Relaxed structures: In5Sb4Bi

A uniaxial stress strained In5Sb4Bi along [0001]. Positive strain is tensile. Indices refer to the conventional cell of the ordered crystal (R3m). On the cubic axes of the simpler crystal in which Sb and Bi aren't told apart, [0001] is of the type <111>. The atoms and the rest of the lattice relaxed, so that the only stress is the imposed one.

In5Sb4Bi (R3m), +0.75% uniaxial strain along [0001], relaxed in PBEsol (VASP):
{"group": "R3m", "cell": {"a": 4.635, "c": 57.154}, "sites": [["Bi", "3a", 0, 0, 0.8497], ["In", "3a", 0, 0, 0.0001], ["In", "3a", 0, 0, 0.2014], ["In", "3a", 0, 0, 0.3994], ["In", "3a", 0, 0, 0.6007], ["In", "3a", 0, 0, 0.7988], ["Sb", "3a", 0, 0, 0.0497], ["Sb", "3a", 0, 0, 0.2509], ["Sb", "3a", 0, 0, 0.4491], ["Sb", "3a", 0, 0, 0.6503]]}

In5Sb4Bi (R3m), +1.5% uniaxial strain along [0001], relaxed in PBEsol (VASP):
{"group": "R3m", "cell": {"a": 4.627, "c": 57.579}, "sites": [["Bi", "3a", 0, 0, 0.8496], ["In", "3a", 0, 0, 0.0002], ["In", "3a", 0, 0, 0.2015], ["In", "3a", 0, 0, 0.3995], ["In", "3a", 0, 0, 0.6008], ["In", "3a", 0, 0, 0.7989], ["Sb", "3a", 0, 0, 0.0496], ["Sb", "3a", 0, 0, 0.2509], ["Sb", "3a", 0, 0, 0.4489], ["Sb", "3a", 0, 0, 0.6502]]}

In5Sb4Bi (R3m), +2.25% uniaxial strain along [0001], relaxed in PBEsol (VASP):
{"group": "R3m", "cell": {"a": 4.62, "c": 58.005}, "sites": [["Bi", "3a", 0, 0, 0.8495], ["In", "3a", 0, 0, 0.0003], ["In", "3a", 0, 0, 0.2016], ["In", "3a", 0, 0, 0.3996], ["In", "3a", 0, 0, 0.6009], ["In", "3a", 0, 0, 0.7989], ["Sb", "3a", 0, 0, 0.0495], ["Sb", "3a", 0, 0, 0.2508], ["Sb", "3a", 0, 0, 0.4488], ["Sb", "3a", 0, 0, 0.6502]]}

In5Sb4Bi (R3m), +2.25% uniaxial strain along [0001], other dimensions held, relaxed in PBEsol (VASP):
{"group": "R3m", "cell": {"a": 4.644, "c": 58.005}, "sites": [["Bi", "3a", 0, 0, 0.8496], ["In", "3a", 0, 0, 0.0002], ["In", "3a", 0, 0, 0.2015], ["In", "3a", 0, 0, 0.3995], ["In", "3a", 0, 0, 0.6009], ["In", "3a", 0, 0, 0.7989], ["Sb", "3a", 0, 0, 0.0495], ["Sb", "3a", 0, 0, 0.2508], ["Sb", "3a", 0, 0, 0.4489], ["Sb", "3a", 0, 0, 0.6502]]}
